Relaxed structures: Li2TaNbO6

In Li2TaNbO6, one Nb atom in 4 was replaced by Zr, Mo or Sn. All runs used one cell of 40 atoms, in which the atoms and the lattice relaxed.

Sn substituting for Nb in Li2TaNbO6 (R3), 1 in 4, spin-polarized, relaxed in PBE (VASP):
{"group": "R3", "cell": {"a": 10.399, "c": 14.014}, "sites": [["Li", "3a", 0, 0, 0.2172], ["Li", "3a", 0, 0, 0.7158], ["Li", "9b", 0.1664, 0.833, 0.5496], ["Li", "9b", 0.1668, 0.3341, 0.0526], ["Nb", "9b", 0.0002, 0.4999, 0.9972], ["O", "9b", 0.0234, 0.6714, 0.4303], ["O", "9b", 0.0235, 0.8449, 0.93], ["O", "9b", 0.0237, 0.3537, 0.9315], ["O", "9b", 0.025, 0.1716, 0.4315], ["O", "9b", 0.1469, 0.6699, 0.9315], ["O", "9b", 0.1477, 0.4764, 0.4309], ["O", "9b", 0.1622, 0.1413, 0.5979], ["O", "9b", 0.1644, 0.017, 0.1017], ["Sn", "3a", 0, 0, 0.0066], ["Ta", "3a", 0, 0, 0.4984], ["Ta", "9b", 0.0063, 0.506, 0.5007]]}
